Relaxed structures: LaAl3

Films of LaAl3 with (0001) faces were cut to different thicknesses. Each has the bulk's composition, and bare surfaces. The in-plane lattice was held at the bulk's, and all atoms relaxed.

The (0001) surface of LaAl3 (P63/mmc), 9.2 Å film, relaxed in PBEsol (GPAW):
16
Lattice="6.6034 0 0 -3.3017 5.7187 0 0 0 19.8991" pbc="T T F"
La 0 3.812 6.544
Al 1.386 0.8 6.576
Al 5.217 0.8 6.576
Al 3.302 4.118 6.576
Al 0 1.623 8.815
La 3.302 1.906 8.807
Al -1.896 4.907 8.815
Al 1.896 4.907 8.815
Al 1.406 0.812 11.084
Al 5.198 0.812 11.084
La 0 3.812 11.092
Al 3.302 4.095 11.084
Al 0 1.601 13.323
Al -1.915 4.918 13.323
Al 1.915 4.918 13.323
La 3.302 1.906 13.355
